Relaxed structures: CuC5N3H4S

Hydrostatic pressure was applied to CuC5N3H4S. The atoms and the lattice relaxed at each pressure.

CuC5N3H4S (P21), relaxed in r2SCAN+D3(BJ) (VASP):
{"group": "P2_1", "cell": {"a": 3.7, "b": 10.461, "c": 8.154, "beta": 98.49}, "sites": [["C", "2a", 0.113, 0.8258, 0.5488], ["C", "2a", 0.1901, 0.6954, 0.5461], ["C", "2a", 0.2868, 0.2669, 0.0854], ["C", "2a", 0.3016, 0.6484, 0.4038], ["C", "2a", 0.3244, 0.7336, 0.2751], ["Cu", "2a", 0.2155, 0.9765, 0.0954], ["H", "2a", 0.0257, 0.8704, 0.6565], ["H", "2a", 0.1604, 0.6345, 0.6504], ["H", "2a", 0.3719, 0.549, 0.3911], ["H", "2a", 0.4077, 0.7035, 0.1592], ["N", "2a", 0.1392, 0.905, 0.4235], ["N", "2a", 0.2451, 0.8581, 0.2853], ["N", "2a", 0.2497, 0.1556, 0.0972], ["S", "2a", 0.3349, 0.4217, 0.0709]]}

CuC5N3H4S (P21), relaxed in r2SCAN+rVV10 (VASP):
{"group": "P2_1", "cell": {"a": 3.683, "b": 10.459, "c": 8.163, "beta": 98.62}, "sites": [["C", "2a", 0.1096, 0.8251, 0.5492], ["C", "2a", 0.1897, 0.6948, 0.5463], ["C", "2a", 0.2884, 0.2675, 0.0856], ["C", "2a", 0.3016, 0.6483, 0.4038], ["C", "2a", 0.3224, 0.7339, 0.2753], ["Cu", "2a", 0.2114, 0.9772, 0.0972], ["H", "2a", 0.0212, 0.8694, 0.657], ["H", "2a", 0.1616, 0.6335, 0.6505], ["H", "2a", 0.374, 0.5488, 0.3908], ["H", "2a", 0.4061, 0.7042, 0.1591], ["N", "2a", 0.1338, 0.9047, 0.4241], ["N", "2a", 0.2408, 0.8583, 0.2859], ["N", "2a", 0.2478, 0.1563, 0.0977], ["S", "2a", 0.341, 0.4223, 0.0711]]}

CuC5N3H4S (P21), relaxed in PBE+D3 (SIESTA):
{"group": "P2_1", "cell": {"a": 3.743, "b": 10.65, "c": 8.207, "beta": 99.33}, "sites": [["C", "2a", 0.1038, 0.8234, 0.5491], ["C", "2a", 0.1825, 0.693, 0.5451], ["C", "2a", 0.2904, 0.2673, 0.0845], ["C", "2a", 0.3057, 0.6486, 0.4028], ["C", "2a", 0.3332, 0.7363, 0.2758], ["Cu", "2a", 0.2244, 0.979, 0.0989], ["H", "2a", 0.008, 0.8667, 0.6582], ["H", "2a", 0.1452, 0.6295, 0.6488], ["H", "2a", 0.3826, 0.5487, 0.3888], ["H", "2a", 0.426, 0.7083, 0.1585], ["N", "2a", 0.1358, 0.9052, 0.4258], ["N", "2a", 0.2501, 0.8602, 0.2871], ["N", "2a", 0.255, 0.1553, 0.0957], ["S", "2a", 0.3344, 0.4229, 0.074]]}

CuC5N3H4S (P21), at 2 GPa, relaxed in r2SCAN+D3(BJ) (VASP):
{"group": "P2_1", "cell": {"a": 3.57, "b": 10.338, "c": 7.948, "beta": 100.81}, "sites": [["C", "2a", 0.0873, 0.8212, 0.5541], ["C", "2a", 0.1642, 0.6895, 0.5478], ["C", "2a", 0.2831, 0.6449, 0.4034], ["C", "2a", 0.3029, 0.2749, 0.0893], ["C", "2a", 0.313, 0.7337, 0.2756], ["Cu", "2a", 0.2054, 0.9834, 0.1023], ["H", "2a", 0.0082, 0.364, 0.337], ["H", "2a", 0.1277, 0.6255, 0.6508], ["H", "2a", 0.3553, 0.5446, 0.3886], ["H", "2a", 0.402, 0.7058, 0.1579], ["N", "2a", 0.1228, 0.904, 0.4304], ["N", "2a", 0.2356, 0.8594, 0.2898], ["N", "2a", 0.25, 0.1633, 0.1021], ["S", "2a", 0.3696, 0.4303, 0.0766]]}

CuC5N3H4S (P21), at 2 GPa, relaxed in PBE+D3(BJ) (VASP):
{"group": "P2_1", "cell": {"a": 3.592, "b": 10.408, "c": 7.927, "beta": 100.78}, "sites": [["C", "2a", 0.0879, 0.8214, 0.5531], ["C", "2a", 0.1653, 0.6902, 0.5472], ["C", "2a", 0.2888, 0.6459, 0.4028], ["C", "2a", 0.302, 0.2734, 0.0896], ["C", "2a", 0.319, 0.7343, 0.2743], ["Cu", "2a", 0.2089, 0.9823, 0.0972], ["H", "2a", 0.0101, 0.3642, 0.3377], ["H", "2a", 0.1264, 0.626, 0.6504], ["H", "2a", 0.3629, 0.5459, 0.3884], ["H", "2a", 0.4105, 0.7065, 0.1562], ["N", "2a", 0.1248, 0.9041, 0.4288], ["N", "2a", 0.2392, 0.8596, 0.288], ["N", "2a", 0.2523, 0.1616, 0.0996], ["S", "2a", 0.3647, 0.4289, 0.0815]]}

CuC5N3H4S (P21), at 2 GPa, relaxed in r2SCAN+rVV10 (VASP):
{"group": "P2_1", "cell": {"a": 3.555, "b": 10.326, "c": 7.962, "beta": 100.83}, "sites": [["C", "2a", 0.0831, 0.8204, 0.5543], ["C", "2a", 0.1654, 0.6889, 0.5481], ["C", "2a", 0.2844, 0.6448, 0.4034], ["C", "2a", 0.3054, 0.2755, 0.0895], ["C", "2a", 0.3099, 0.734, 0.2755], ["Cu", "2a", 0.1945, 0.9841, 0.1032], ["H", "2a", 0.0137, 0.3629, 0.3367], ["H", "2a", 0.1323, 0.6245, 0.6514], ["H", "2a", 0.3601, 0.5446, 0.3885], ["H", "2a", 0.3992, 0.7066, 0.1575], ["N", "2a", 0.1142, 0.9037, 0.4304], ["N", "2a", 0.228, 0.8597, 0.2899], ["N", "2a", 0.2461, 0.164, 0.1021], ["S", "2a", 0.38, 0.4308, 0.0772]]}

CuC5N3H4S (P21), at 2 GPa, relaxed in PBE+D3 (SIESTA):
{"group": "P2_1", "cell": {"a": 3.606, "b": 10.508, "c": 7.992, "beta": 101.13}, "sites": [["C", "2a", 0.0837, 0.8201, 0.5545], ["C", "2a", 0.1625, 0.6881, 0.5479], ["C", "2a", 0.2905, 0.645, 0.4029], ["C", "2a", 0.3034, 0.2747, 0.0886], ["C", "2a", 0.3224, 0.7355, 0.2755], ["Cu", "2a", 0.214, 0.9847, 0.1032], ["H", "2a", 0.019, 0.3624, 0.3349], ["H", "2a", 0.1203, 0.6221, 0.6512], ["H", "2a", 0.3687, 0.544, 0.3874], ["H", "2a", 0.4193, 0.709, 0.1559], ["N", "2a", 0.1225, 0.9046, 0.4318], ["N", "2a", 0.2414, 0.861, 0.2901], ["N", "2a", 0.252, 0.1621, 0.1005], ["S", "2a", 0.3657, 0.4312, 0.0806]]}

CuC5N3H4S (P21), at 4 GPa, relaxed in r2SCAN+D3(BJ) (VASP):
{"group": "P2_1", "cell": {"a": 3.483, "b": 10.229, "c": 7.824, "beta": 102.08}, "sites": [["C", "2a", 0.0691, 0.8187, 0.5554], ["C", "2a", 0.1511, 0.6861, 0.5483], ["C", "2a", 0.2741, 0.6425, 0.4025], ["C", "2a", 0.3036, 0.7332, 0.2741], ["C", "2a", 0.3154, 0.28, 0.0921], ["Cu", "2a", 0.1889, 0.9875, 0.1035], ["H", "2a", 0.0332, 0.3605, 0.3354], ["H", "2a", 0.114, 0.6204, 0.6513], ["H", "2a", 0.3509, 0.5416, 0.3874], ["H", "2a", 0.3962, 0.7064, 0.1553], ["N", "2a", 0.1064, 0.9034, 0.4319], ["N", "2a", 0.2234, 0.8599, 0.29], ["N", "2a", 0.2469, 0.1682, 0.1042], ["S", "2a", 0.4, 0.4359, 0.0827]]}

CuC5N3H4S (P21), at 4 GPa, relaxed in r2SCAN+rVV10 (VASP):
{"group": "P2_1", "cell": {"a": 3.471, "b": 10.228, "c": 7.838, "beta": 102.18}, "sites": [["C", "2a", 0.0674, 0.818, 0.5556], ["C", "2a", 0.152, 0.6855, 0.5483], ["C", "2a", 0.2748, 0.6423, 0.4023], ["C", "2a", 0.3023, 0.7334, 0.2742], ["C", "2a", 0.3166, 0.2807, 0.0921], ["Cu", "2a", 0.1869, 0.9883, 0.1055], ["H", "2a", 0.036, 0.3596, 0.3352], ["H", "2a", 0.1169, 0.6196, 0.6514], ["H", "2a", 0.3535, 0.5415, 0.3871], ["H", "2a", 0.395, 0.707, 0.1551], ["N", "2a", 0.1028, 0.9031, 0.4323], ["N", "2a", 0.2207, 0.8601, 0.2904], ["N", "2a", 0.2457, 0.169, 0.1046], ["S", "2a", 0.4041, 0.4364, 0.0824]]}

CuC5N3H4S (P21), at 4 GPa, relaxed in PBE+D3 (SIESTA):
{"group": "P2_1", "cell": {"a": 3.51, "b": 10.4, "c": 7.866, "beta": 102.38}, "sites": [["C", "2a", 0.0665, 0.8182, 0.5559], ["C", "2a", 0.1474, 0.6851, 0.5482], ["C", "2a", 0.2768, 0.6425, 0.4014], ["C", "2a", 0.3094, 0.7346, 0.2733], ["C", "2a", 0.3154, 0.2796, 0.0915], ["Cu", "2a", 0.2025, 0.9885, 0.1049], ["H", "2a", 0.042, 0.3598, 0.3332], ["H", "2a", 0.1049, 0.6177, 0.6516], ["H", "2a", 0.3567, 0.5407, 0.3854], ["H", "2a", 0.4081, 0.7089, 0.1523], ["N", "2a", 0.1084, 0.9043, 0.4333], ["N", "2a", 0.2298, 0.8613, 0.2901], ["N", "2a", 0.2505, 0.1667, 0.1033], ["S", "2a", 0.3932, 0.4366, 0.0866]]}

CuC5N3H4S (P21), at 6 GPa, relaxed in r2SCAN+D3(BJ) (VASP):
{"group": "P2_1", "cell": {"a": 3.411, "b": 10.147, "c": 7.721, "beta": 102.44}, "sites": [["C", "2a", 0.0218, 0.2672, 0.7271], ["C", "2a", 0.1364, 0.8596, 0.4011], ["C", "2a", 0.2316, 0.7156, 0.9064], ["C", "2a", 0.4075, 0.8168, 0.5484], ["C", "2a", 0.4998, 0.6835, 0.557], ["Cu", "2a", 0.0753, 0.0087, 0.8928], ["H", "2a", 0.0421, 0.961, 0.3852], ["H", "2a", 0.2358, 0.2931, 0.8471], ["H", "2a", 0.284, 0.1425, 0.3334], ["H", "2a", 0.4523, 0.3838, 0.3486], ["N", "2a", 0.075, 0.6397, 0.291], ["N", "2a", 0.1419, 0.8275, 0.8937], ["N", "2a", 0.3372, 0.5972, 0.4343], ["S", "2a", 0.334, 0.5594, 0.9144]]}

CuC5N3H4S (P21), at 6 GPa, relaxed in PBE+D3(BJ) (VASP):
{"group": "P2_1", "cell": {"a": 3.414, "b": 10.197, "c": 7.706, "beta": 102.48}, "sites": [["C", "2a", 0.0263, 0.2669, 0.7284], ["C", "2a", 0.1319, 0.8589, 0.4008], ["C", "2a", 0.2312, 0.7163, 0.9056], ["C", "2a", 0.4071, 0.8165, 0.5482], ["C", "2a", 0.4997, 0.1834, 0.4434], ["Cu", "2a", 0.0788, 0.0092, 0.8963], ["H", "2a", 0.0355, 0.9602, 0.3852], ["H", "2a", 0.2423, 0.2926, 0.8488], ["H", "2a", 0.2804, 0.1424, 0.3336], ["H", "2a", 0.4511, 0.3839, 0.3488], ["N", "2a", 0.0725, 0.6395, 0.2895], ["N", "2a", 0.1441, 0.8285, 0.8954], ["N", "2a", 0.3361, 0.597, 0.4333], ["S", "2a", 0.3294, 0.5601, 0.9093]]}

CuC5N3H4S (P21), at 6 GPa, relaxed in r2SCAN+rVV10 (VASP):
{"group": "P2_1", "cell": {"a": 3.407, "b": 10.148, "c": 7.716, "beta": 102.27}, "sites": [["C", "2a", 0.0219, 0.2671, 0.7269], ["C", "2a", 0.1357, 0.8597, 0.4011], ["C", "2a", 0.2325, 0.7151, 0.9066], ["C", "2a", 0.4072, 0.8173, 0.5484], ["C", "2a", 0.4993, 0.184, 0.4428], ["Cu", "2a", 0.0733, 0.0082, 0.8915], ["H", "2a", 0.0403, 0.9612, 0.3851], ["H", "2a", 0.2366, 0.2926, 0.8469], ["H", "2a", 0.2821, 0.1432, 0.3333], ["H", "2a", 0.4531, 0.3845, 0.3487], ["N", "2a", 0.0759, 0.6395, 0.2915], ["N", "2a", 0.1407, 0.827, 0.8937], ["N", "2a", 0.3386, 0.5974, 0.4347], ["S", "2a", 0.337, 0.5589, 0.9146]]}

CuC5N3H4S (P21), at 6 GPa, relaxed in PBE+D3 (SIESTA):
{"group": "P2_1", "cell": {"a": 3.43, "b": 10.309, "c": 7.742, "beta": 102.09}, "sites": [["C", "2a", 0.0254, 0.2662, 0.7298], ["C", "2a", 0.1356, 0.8596, 0.3987], ["C", "2a", 0.2338, 0.7163, 0.9056], ["C", "2a", 0.4129, 0.8173, 0.5468], ["C", "2a", 0.4961, 0.1834, 0.4443], ["Cu", "2a", 0.0868, 0.0082, 0.8936], ["H", "2a", 0.0382, 0.9621, 0.3821], ["H", "2a", 0.2468, 0.2913, 0.8519], ["H", "2a", 0.2726, 0.1424, 0.3331], ["H", "2a", 0.4417, 0.386, 0.3497], ["N", "2a", 0.0708, 0.6385, 0.289], ["N", "2a", 0.1468, 0.8294, 0.8937], ["N", "2a", 0.3376, 0.5959, 0.4335], ["S", "2a", 0.326, 0.5589, 0.9085]]}
